Relaxed structures: AgBC4N4

Biaxial strain was applied to AgBC4N4 in the (001) plane. Positive strain is tensile. The atoms and the rest of the lattice relaxed, so that the only stress is the imposed one.

AgBC4N4 (P-43m), relaxed in GAM (VASP):
{"group": "P-43m", "cell": {"a": 5.844}, "sites": [["Ag", "1a", 0, 0, 0], ["B", "1b", 0.5, 0.5, 0.5], ["C", "4e", 0.3438, 0.3438, 0.3438], ["N", "4e", 0.2289, 0.2289, 0.2289]]}

AgBC4N4 (P-43m), relaxed in LDA (SIESTA):
{"group": "P-43m", "cell": {"a": 5.638}, "sites": [["Ag", "1a", 0, 0, 0], ["B", "1b", 0.5, 0.5, 0.5], ["C", "4e", 0.3383, 0.3383, 0.3383], ["N", "4e", 0.2176, 0.2176, 0.2176]]}

AgBC4N4 (P-43m), -1.6% biaxial strain in the (001) plane, relaxed in HSE06 (VASP):
{"group": "P-42m", "cell": {"a": 5.691, "c": 5.943}, "sites": [["Ag", "1a", 0, 0, 0], ["B", "1b", 0.5, 0.5, 0.5], ["C", "4n", 0.3402, 0.3402, 0.3449], ["N", "4n", 0.2253, 0.2253, 0.2295]]}

AgBC4N4 (P-43m), -1.6% biaxial strain in the (001) plane, relaxed in PBEsol (VASP):
{"group": "P-42m", "cell": {"a": 5.594, "c": 5.845}, "sites": [["Ag", "1a", 0, 0, 0], ["B", "1b", 0.5, 0.5, 0.5], ["C", "4n", 0.3379, 0.3379, 0.3422], ["N", "4n", 0.2205, 0.2205, 0.223]]}

AgBC4N4 (P-43m), -1.6% biaxial strain in the (001) plane, relaxed in r2SCAN (VASP):
{"group": "P-42m", "cell": {"a": 5.645, "c": 5.901}, "sites": [["Ag", "1a", 0, 0, 0], ["B", "1b", 0.5, 0.5, 0.5], ["C", "4n", 0.3391, 0.3391, 0.3437], ["N", "4n", 0.2232, 0.2232, 0.2264]]}

AgBC4N4 (P-43m), -1.6% biaxial strain in the (001) plane, relaxed in GAM (VASP):
{"group": "P-42m", "cell": {"a": 5.752, "c": 6.015}, "sites": [["Ag", "1a", 0, 0, 0], ["B", "1b", 0.5, 0.5, 0.5], ["C", "4n", 0.342, 0.342, 0.347], ["N", "4n", 0.227, 0.227, 0.232]]}

AgBC4N4 (P-43m), -1.6% biaxial strain in the (001) plane, relaxed in LDA (SIESTA):
{"group": "P-42m", "cell": {"a": 5.548, "c": 5.807}, "sites": [["Ag", "1a", 0, 0, 0], ["B", "1b", 0.5, 0.5, 0.5], ["C", "4n", 0.3366, 0.3366, 0.3414], ["N", "4n", 0.2167, 0.2167, 0.219]]}

AgBC4N4 (P-43m), -0.8% biaxial strain in the (001) plane, relaxed in HSE06 (VASP):
{"group": "P-42m", "cell": {"a": 5.737, "c": 5.862}, "sites": [["Ag", "1a", 0, 0, 0], ["B", "1b", 0.5, 0.5, 0.5], ["C", "4n", 0.3411, 0.3411, 0.3434], ["N", "4n", 0.2262, 0.2262, 0.2282]]}

AgBC4N4 (P-43m), -0.8% biaxial strain in the (001) plane, relaxed in PBEsol (VASP):
{"group": "P-42m", "cell": {"a": 5.64, "c": 5.766}, "sites": [["Ag", "1a", 0, 0, 0], ["B", "1b", 0.5, 0.5, 0.5], ["C", "4n", 0.3387, 0.3387, 0.3409], ["N", "4n", 0.221, 0.221, 0.2223]]}

AgBC4N4 (P-43m), -0.8% biaxial strain in the (001) plane, relaxed in r2SCAN (VASP):
{"group": "P-42m", "cell": {"a": 5.691, "c": 5.823}, "sites": [["Ag", "1a", 0, 0, 0], ["B", "1b", 0.5, 0.5, 0.5], ["C", "4n", 0.3399, 0.3399, 0.3423], ["N", "4n", 0.2238, 0.2238, 0.2255]]}

AgBC4N4 (P-43m), -0.8% biaxial strain in the (001) plane, relaxed in GAM (VASP):
{"group": "P-42m", "cell": {"a": 5.799, "c": 5.929}, "sites": [["Ag", "1a", 0, 0, 0], ["B", "1b", 0.5, 0.5, 0.5], ["C", "4n", 0.343, 0.343, 0.3453], ["N", "4n", 0.2281, 0.2281, 0.2302]]}

AgBC4N4 (P-43m), -0.8% biaxial strain in the (001) plane, relaxed in LDA (SIESTA):
{"group": "P-42m", "cell": {"a": 5.594, "c": 5.724}, "sites": [["Ag", "1a", 0, 0, 0], ["B", "1b", 0.5, 0.5, 0.5], ["C", "4n", 0.3375, 0.3375, 0.3399], ["N", "4n", 0.2172, 0.2172, 0.2183]]}

AgBC4N4 (P-43m), +0.8% biaxial strain in the (001) plane, relaxed in HSE06 (VASP):
{"group": "P-42m", "cell": {"a": 5.829, "c": 5.701}, "sites": [["Ag", "1a", 0, 0, 0], ["B", "1b", 0.5, 0.5, 0.5], ["C", "4n", 0.3428, 0.3428, 0.3404], ["N", "4n", 0.2279, 0.2279, 0.2257]]}

AgBC4N4 (P-43m), +0.8% biaxial strain in the (001) plane, relaxed in PBEsol (VASP):
{"group": "P-42m", "cell": {"a": 5.731, "c": 5.603}, "sites": [["Ag", "1a", 0, 0, 0], ["B", "1b", 0.5, 0.5, 0.5], ["C", "4n", 0.3403, 0.3403, 0.3381], ["N", "4n", 0.2221, 0.2221, 0.2207]]}

AgBC4N4 (P-43m), +0.8% biaxial strain in the (001) plane, relaxed in r2SCAN (VASP):
{"group": "P-42m", "cell": {"a": 5.783, "c": 5.652}, "sites": [["Ag", "1a", 0, 0, 0], ["B", "1b", 0.5, 0.5, 0.5], ["C", "4n", 0.3417, 0.3417, 0.3389], ["N", "4n", 0.2256, 0.2256, 0.2224]]}

AgBC4N4 (P-43m), +0.8% biaxial strain in the (001) plane, relaxed in GAM (VASP):
{"group": "P-42m", "cell": {"a": 5.892, "c": 5.759}, "sites": [["Ag", "1a", 0, 0, 0], ["B", "1b", 0.5, 0.5, 0.5], ["C", "4n", 0.3447, 0.3447, 0.3422], ["N", "4n", 0.2297, 0.2297, 0.2275]]}

AgBC4N4 (P-43m), +0.8% biaxial strain in the (001) plane, relaxed in LDA (SIESTA):
{"group": "P-42m", "cell": {"a": 5.684, "c": 5.551}, "sites": [["Ag", "1a", 0, 0, 0], ["B", "1b", 0.5, 0.5, 0.5], ["C", "4n", 0.3391, 0.3391, 0.3367], ["N", "4n", 0.218, 0.218, 0.2169]]}

AgBC4N4 (P-43m), +1.6% biaxial strain in the (001) plane, relaxed in HSE06 (VASP):
{"group": "P-42m", "cell": {"a": 5.876, "c": 5.618}, "sites": [["Ag", "1a", 0, 0, 0], ["B", "1b", 0.5, 0.5, 0.5], ["C", "4n", 0.3436, 0.3436, 0.3387], ["N", "4n", 0.2287, 0.2287, 0.2243]]}

AgBC4N4 (P-43m), +1.6% biaxial strain in the (001) plane, relaxed in PBEsol (VASP):
{"group": "P-42m", "cell": {"a": 5.776, "c": 5.52}, "sites": [["Ag", "1a", 0, 0, 0], ["B", "1b", 0.5, 0.5, 0.5], ["C", "4n", 0.341, 0.341, 0.3366], ["N", "4n", 0.2226, 0.2226, 0.2199]]}

AgBC4N4 (P-43m), +1.6% biaxial strain in the (001) plane, relaxed in r2SCAN (VASP):
{"group": "P-42m", "cell": {"a": 5.829, "c": 5.563}, "sites": [["Ag", "1a", 0, 0, 0], ["B", "1b", 0.5, 0.5, 0.5], ["C", "4n", 0.3424, 0.3424, 0.3374], ["N", "4n", 0.2258, 0.2258, 0.222]]}

AgBC4N4 (P-43m), +1.6% biaxial strain in the (001) plane, relaxed in GAM (VASP):
{"group": "P-42m", "cell": {"a": 5.939, "c": 5.669}, "sites": [["Ag", "1a", 0, 0, 0], ["B", "1b", 0.5, 0.5, 0.5], ["C", "4n", 0.3456, 0.3456, 0.3403], ["N", "4n", 0.2307, 0.2307, 0.2256]]}

AgBC4N4 (P-43m), +1.6% biaxial strain in the (001) plane, relaxed in LDA (SIESTA):
{"group": "P-42m", "cell": {"a": 5.729, "c": 5.461}, "sites": [["Ag", "1a", 0, 0, 0], ["B", "1b", 0.5, 0.5, 0.5], ["C", "4n", 0.3399, 0.3399, 0.3349], ["N", "4n", 0.2183, 0.2183, 0.2162]]}

AgBC4N4 (P-43m), +1.6% biaxial strain in the (001) plane, other dimensions held, relaxed in HSE06 (VASP):
{"group": "P-42m", "cell": {"a": 5.876, "c": 5.783}, "sites": [["Ag", "1a", 0, 0, 0], ["B", "1b", 0.5, 0.5, 0.5], ["C", "4n", 0.3435, 0.3435, 0.3418], ["N", "4n", 0.2297, 0.2297, 0.2281]]}

AgBC4N4 (P-43m), +1.6% biaxial strain in the (001) plane, other dimensions held, relaxed in PBEsol (VASP):
{"group": "P-42m", "cell": {"a": 5.776, "c": 5.685}, "sites": [["Ag", "1a", 0, 0, 0], ["B", "1b", 0.5, 0.5, 0.5], ["C", "4n", 0.3408, 0.3408, 0.3392], ["N", "4n", 0.2237, 0.2237, 0.2227]]}

AgBC4N4 (P-43m), +1.6% biaxial strain in the (001) plane, other dimensions held, relaxed in r2SCAN (VASP):
{"group": "P-42m", "cell": {"a": 5.829, "c": 5.737}, "sites": [["Ag", "1a", 0, 0, 0], ["B", "1b", 0.5, 0.5, 0.5], ["C", "4n", 0.3421, 0.3421, 0.3405], ["N", "4n", 0.2267, 0.2267, 0.2257]]}

AgBC4N4 (P-43m), +1.6% biaxial strain in the (001) plane, other dimensions held, relaxed in GAM (VASP):
{"group": "P-42m", "cell": {"a": 5.939, "c": 5.845}, "sites": [["Ag", "1a", 0, 0, 0], ["B", "1b", 0.5, 0.5, 0.5], ["C", "4n", 0.3454, 0.3454, 0.3436], ["N", "4n", 0.2316, 0.2316, 0.2298]]}

AgBC4N4 (P-43m), +1.6% biaxial strain in the (001) plane, other dimensions held, relaxed in LDA (SIESTA):
{"group": "P-42m", "cell": {"a": 5.729, "c": 5.639}, "sites": [["Ag", "1a", 0, 0, 0], ["B", "1b", 0.5, 0.5, 0.5], ["C", "4n", 0.3394, 0.3394, 0.3378], ["N", "4n", 0.2195, 0.2195, 0.2186]]}
